Relaxed structures: Mg3CdHg2S6

In Mg3CdHg2S6, every S atom was replaced by Se or Te. Each began in the structure of Mg3CdHg2S6, and the atoms and the lattice relaxed within its symmetry.

Mg3CdHg2S6 (C2/m), relaxed in LDA (GPAW):
{"group": "C2/m", "cell": {"a": 6.706, "b": 11.569, "c": 7.375, "beta": 106.68}, "sites": [["Cd", "2c", 0, 0, 0.5], ["Hg", "4h", 0, 0.3329, 0.5], ["Mg", "2b", 0, 0.5, 0], ["Mg", "4g", 0, 0.165, 0], ["S", "4i", 0.1123, 0, 0.8226], ["S", "8j", 0.111, 0.3328, 0.8241]]}

Mg3CdHg2S6 (C2/m), relaxed in AM05 (VASP):
{"group": "C2/m", "cell": {"a": 6.891, "b": 11.878, "c": 7.454, "beta": 106.98}, "sites": [["Cd", "2c", 0, 0, 0.5], ["Hg", "4h", 0, 0.3324, 0.5], ["Mg", "2b", 0, 0.5, 0], ["Mg", "4g", 0, 0.1647, 0], ["S", "4i", 0.1134, 0, 0.8248], ["S", "8j", 0.111, 0.3326, 0.8247]]}

Mg3CdHg2S6 (C2/m), relaxed in HSE06 (our DFT code):
{"group": "C2/m", "cell": {"a": 6.89, "b": 11.885, "c": 7.475, "beta": 106.9}, "sites": [["Cd", "2c", 0, 0, 0.5], ["Hg", "4h", 0, 0.3325, 0.5], ["Mg", "2b", 0, 0.5, 0], ["Mg", "4g", 0, 0.1646, 0], ["S", "4i", 0.1131, 0, 0.8236], ["S", "8j", 0.1104, 0.3326, 0.8228]]}

Mg3CdHg2Te6 (C2/m), relaxed in HSE06 (our DFT code):
{"group": "C2/m", "cell": {"a": 7.857, "b": 13.6, "c": 8.518, "beta": 107.83}, "sites": [["Cd", "2c", 0, 0, 0.5], ["Hg", "4h", 0, 0.3326, 0.5], ["Mg", "2b", 0, 0.5, 0], ["Mg", "4g", 0, 0.1652, 0], ["Te", "4i", 0.1098, 0, 0.8247], ["Te", "8j", 0.1081, 0.3328, 0.8249]]}

Mg3CdHg2Se6 (C2/m), held on the lattice of Mg3CdHg2S6, relaxed in PBEsol (our DFT code):
{"group": "C2/m", "cell": {"a": 6.816, "b": 11.802, "c": 7.468, "beta": 107.63}, "sites": [["Cd", "2c", 0, 0, 0.5], ["Hg", "4h", 0, 0.3328, 0.5], ["Mg", "2b", 0, 0.5, 0], ["Mg", "4g", 0, 0.1648, 0], ["Se", "4i", 0.1115, 0, 0.8282], ["Se", "8j", 0.1098, 0.3326, 0.8304]]}

Mg3CdHg2Se6 (C2/m), held on the lattice of Mg3CdHg2S6, relaxed in HSE06 (our DFT code):
{"group": "C2/m", "cell": {"a": 6.883, "b": 11.899, "c": 7.496, "beta": 107.38}, "sites": [["Cd", "2c", 0, 0, 0.5], ["Hg", "4h", 0, 0.3328, 0.5], ["Mg", "2b", 0, 0.5, 0], ["Mg", "4g", 0, 0.1649, 0], ["Se", "4i", 0.1132, 0, 0.8278], ["Se", "8j", 0.1114, 0.3327, 0.8292]]}
